Monoclinic MgZn5S2Se4 from first principles

The starting structure is that of ZnSe (P6_3mc), with 1/6 of the Zn replaced by Mg and 1/3 of the Se replaced by S in one ordered arrangement.

Method
VASP relaxed the cell in HSE06, with PBE PAW potentials (Mg, S, Zn, Se), a 450 eV cutoff, Gaussian smearing of 0.02 eV, 25% exact exchange screened at 0.2 1/Å, and energies, forces and stresses corrected to twice the k-points along each axis by r2SCAN's change. A copy was also relaxed with r2SCAN (VASP).

Computing times, on virtual CPUs of a shared Intel Xeon server
Method | k-points | One run
HSE06 (VASP) | 3×2×3 | not given
r2SCAN (VASP) | 7×4×7 | not given
LAK (VASP) | 7×4×7 | not given
TASK (GPAW) | 7×4×7 | 15 min on 8 CPUs
PBE0 (VASP) | 4×2×4 | not given
One run is the wall time to compute the 12-atom cell from scratch, at fixed geometry with those k-points, plus any analysis of its bands, orbitals and charges, which differs between methods. Semilocal runs correct the energies, forces and stresses of HSE06 (VASP) for a coarse k-mesh, and a single run's time leaves them out.

The formation energy's elemental references include the S8 molecule. The HSE06 k-mesh is coarse, which can put its gap about 0.1 eV off.

Structure
The crystal is monoclinic, Cm (No. 8), with a = 20.723 Å, b = 3.991 Å, c = 6.537 Å, β = 90.1°. Its sites are Mg 2a (0.2267, 0, 0.512); S 2a (0.7790, 0, 0.374), 2a (0.2238, 0, 0.890); Zn 2a (0.1147, 0, 0.995), 2a (0.5546, 0, 0.495), 2a (0.7748, 0, 0.012), 2a (0.4440, 0, 0.994), 2a (0.8858, 0, 0.493); Se 2a (0.1112, 0, 0.372), 2a (0.5567, 0, 0.872), 2a (0.4428, 0, 0.371), 2a (0.8860, 0, 0.871).

Stability
At 0 K, the machine-learned potential PET-OMAD-S finds no imaginary vibration in a supercell of 48 atoms.

Properties
Property | Method and value
Band gap (eV) | HSE06 gives 2.68, r2SCAN gives 2.17
Formation energy (eV/atom) | HSE06 gives −0.984, r2SCAN gives −0.992
Volume per atom (Å³) | HSE06 gives 22.53, r2SCAN gives 22.19

In HSE06 the gap is direct; the valence edge is mainly Se p; the conduction edge is mainly Zn s and Se s. LDA in the program GPAW disagrees on the band gap, giving 1.30 eV. Local-orbital PBEsol in the program GPAW disagrees on the band gap, giving 1.42 eV.